GeGaPSe (P3m1)

This crystal was built from GeGaSbSe (P3m1) by replacing Sb by P.

Method
VASP relaxed the cell in r2SCAN+D3(BJ), with PBE PAW potentials (P, Ga_d, Ge_d, Se), a 500 eV cutoff, Gaussian smearing of 0.02 eV. A copy was also relaxed with the hybrid HSE06+D3(BJ) (VASP) and rev-vdW-DF2 (VASP).

Computing times, on virtual CPUs of a shared Intel Xeon server
Method | k-points | One run
r2SCAN+D3(BJ) (VASP) | 8×8×4 | not given
rev-vdW-DF2 (VASP) | 8×8×4 | not given
SCAN (GPAW) | 8×8×4 | 1.8 min on 2 CPUs
revPBE0 (VASP) | 5×5×2 | not given
HSE06+D3(BJ) (VASP) | 4×4×2 | not given
RPA@r2SCAN (VASP) | n/a | not given
One run is the wall time to compute the 4-atom cell from scratch, at fixed geometry with those k-points, plus any analysis of its bands, orbitals and charges, which differs between methods. Semilocal runs correct the energies, forces and stresses of HSE06+D3(BJ) (VASP) for a coarse k-mesh, and a single run's time leaves them out. The RPA's time for a cell covers about twenty starts of its program, on the primitive cell and several k-meshes, which count as one run.

The formation energy's elemental references include orthorhombic P. HSE06+D3(BJ) (VASP): In tests on layered crystals, this functional made a layer's own lattice about 1% too small, and put the layers about 3% too close. The HSE06+D3(BJ) k-mesh is coarse, which can put its gap about 0.05 eV off.

Properties
Property | r2SCAN+D3(BJ) | HSE06+D3(BJ) | rev-vdW-DF2
Band gap (eV) | 0.75 | 0.84 | 0.25
Formation energy (eV/atom) | −0.329 | −0.319 | −0.264
Volume per atom (Å³) | 23.11 | 21.98 | 23.32
Bulk modulus (GPa) | 37 | n/a | 33
Harmonic-mean electron mass (m_e) | 0.265 | 0.355 | n/a
Harmonic-mean hole mass (m_e) | 0.25 | 0.23 | n/a

In r2SCAN+D3(BJ) the gap is indirect; the valence edge is mainly Se p and P p. revPBE0 typically makes a semiconductor's gap 0.6 eV too wide. The hybrid revPBE0 in the program VASP disagrees on the band gap, giving 1.90 eV. LDA in the program GPAW disagrees on the band gap, giving 0.00 eV.

Stability
At 0 K, rev-vdW-DF2 finds no imaginary vibration at the zone centre. The RPA's numerical error is about 5 meV per atom in a crystal with a clear gap and 15 in one without, or at times three times that, so it doesn't resolve smaller differences. In RPA@r2SCAN (VASP), at the r2SCAN+D3(BJ) geometry, this crystal's formation energy from the elements is −0.348 eV/atom.

Structure
The crystal is trigonal, P3m1 (No. 156), with a = 3.689 Å, c = 7.842 Å. Its sites are Ga 1a (0, 0, 0.001); Ge 1a (0, 0, 0.310); Se 1c (2/3, 1/3, 0.852); P 1b (1/3, 2/3, 0.441). Ga has 1 Ge at 2.43 and 3 Se at 2.43 Å.